Relaxed structures: YNbSi

In YNbSi, one Nb atom in 8 was replaced by Sc, Mn or Ta. All runs used one cell of 24 atoms, in which the atoms and the lattice relaxed.

YNbSi (P4/nmm), relaxed in r2SCAN:
{"group": "P4/nmm", "origin": 2, "cell": {"a": 4.016, "c": 7.753}, "sites": [["Nb", "2a", 0.25, 0.75, 0], ["Si", "2c", 0.25, 0.25, 0.7611], ["Y", "2c", 0.25, 0.25, 0.3508]]}

YNbSi (P4/nmm), relaxed in r2SCAN+SOC:
{"group": "P4/nmm", "origin": 2, "cell": {"a": 4.018, "c": 7.748}, "sites": [["Nb", "2a", 0.25, 0.75, 0], ["Si", "2c", 0.25, 0.25, 0.7611], ["Y", "2c", 0.25, 0.25, 0.3507]]}

YNbSi (P4/nmm), relaxed in HSE06:
{"group": "P4/nmm", "origin": 2, "cell": {"a": 4.01, "c": 7.725}, "sites": [["Nb", "2a", 0.25, 0.75, 0], ["Si", "2c", 0.25, 0.25, 0.7626], ["Y", "2c", 0.25, 0.25, 0.3497]]}

Sc substituting for Nb in YNbSi (P4/nmm), 1 in 8, relaxed in r2SCAN:
{"group": "I-4m2", "cell": {"a": 8.091, "c": 15.447}, "sites": [["Nb", "2b", 0, 0, 0.5], ["Nb", "4f", 0, 0.5, 0.5024], ["Nb", "8g", 0.2436, 0.2436, 0.5], ["Sc", "2a", 0, 0, 0], ["Si", "8i", 0, 0.2494, 0.6223], ["Si", "8i", 0, 0.2572, 0.1195], ["Y", "8i", 0, 0.2481, 0.8272], ["Y", "8i", 0, 0.2504, 0.3235]]}

Sc substituting for Nb in YNbSi (P4/nmm), 1 in 8, relaxed in PBEsol:
{"group": "I-4m2", "cell": {"a": 7.988, "c": 15.34}, "sites": [["Nb", "2b", 0, 0, 0.5], ["Nb", "4f", 0, 0.5, 0.5021], ["Nb", "8g", 0.2438, 0.2438, 0.5], ["Sc", "2a", 0, 0, 0], ["Si", "8i", 0, 0.2493, 0.6226], ["Si", "8i", 0, 0.257, 0.1199], ["Y", "8i", 0, 0.2489, 0.8259], ["Y", "8i", 0, 0.2504, 0.3225]]}

Sc substituting for Nb in YNbSi (P4/nmm), 1 in 8, relaxed in r2SCAN+SOC:
{"group": "I-4m2", "cell": {"a": 8.093, "c": 15.437}, "sites": [["Nb", "2b", 0, 0, 0.5], ["Nb", "4f", 0, 0.5, 0.5023], ["Nb", "8g", 0.2436, 0.2436, 0.5], ["Sc", "2a", 0, 0, 0], ["Si", "8i", 0, 0.2494, 0.6222], ["Si", "8i", 0, 0.2572, 0.1195], ["Y", "8i", 0, 0.2481, 0.8271], ["Y", "8i", 0, 0.2504, 0.3236]]}

Sc substituting for Nb in YNbSi (P4/nmm), 1 in 8, relaxed in HSE06:
{"group": "I-4m2", "cell": {"a": 8.083, "c": 15.379}, "sites": [["Nb", "2b", 0, 0, 0.5], ["Nb", "4f", 0, 0.5, 0.5026], ["Nb", "8g", 0.2436, 0.2436, 0.5], ["Sc", "2a", 0, 0, 0], ["Si", "8i", 0, 0.2492, 0.6216], ["Si", "8i", 0, 0.258, 0.1188], ["Y", "8i", 0, 0.2475, 0.828], ["Y", "8i", 0, 0.2505, 0.3238]]}

Ta substituting for Nb in YNbSi (P4/nmm), 1 in 8, relaxed in r2SCAN:
{"group": "I-4m2", "cell": {"a": 8.03, "c": 15.5}, "sites": [["Nb", "2b", 0, 0, 0.5], ["Nb", "4f", 0, 0.5, 0.5001], ["Nb", "8g", 0.2498, 0.2498, 0], ["Si", "8i", 0, 0.249, 0.1192], ["Si", "8i", 0, 0.2499, 0.6196], ["Ta", "2a", 0, 0, 0], ["Y", "8i", 0, 0.2498, 0.8246], ["Y", "8i", 0, 0.2504, 0.3246]]}

Ta substituting for Nb in YNbSi (P4/nmm), 1 in 8, relaxed in PBEsol:
{"group": "I-4m2", "cell": {"a": 7.927, "c": 15.41}, "sites": [["Nb", "2b", 0, 0, 0.5], ["Nb", "4f", 0, 0.5, 0.5003], ["Nb", "8g", 0.2498, 0.2498, 0.5], ["Si", "8i", 0, 0.2492, 0.1196], ["Si", "8i", 0, 0.2499, 0.6201], ["Ta", "2a", 0, 0, 0], ["Y", "8i", 0, 0.2499, 0.8233], ["Y", "8i", 0, 0.2504, 0.3233]]}

Ta substituting for Nb in YNbSi (P4/nmm), 1 in 8, relaxed in r2SCAN+SOC:
{"group": "I-4m2", "cell": {"a": 8.033, "c": 15.491}, "sites": [["Nb", "2b", 0, 0, 0.5], ["Nb", "4f", 0, 0.5, 0.5002], ["Nb", "8g", 0.2498, 0.2498, 0], ["Si", "8i", 0, 0.249, 0.1192], ["Si", "8i", 0, 0.2499, 0.6196], ["Ta", "2a", 0, 0, 0], ["Y", "8i", 0, 0.2498, 0.8247], ["Y", "8i", 0, 0.2504, 0.3246]]}

Ta substituting for Nb in YNbSi (P4/nmm), 1 in 8, relaxed in HSE06:
{"group": "I-4m2", "cell": {"a": 8.02, "c": 15.443}, "sites": [["Nb", "2b", 0, 0, 0.5], ["Nb", "4f", 0, 0.5, 0.5002], ["Nb", "8g", 0.2499, 0.2499, 0.5], ["Si", "8i", 0, 0.2495, 0.1185], ["Si", "8i", 0, 0.2499, 0.6188], ["Ta", "2a", 0, 0, 0], ["Y", "8i", 0, 0.2498, 0.8252], ["Y", "8i", 0, 0.2501, 0.3251]]}
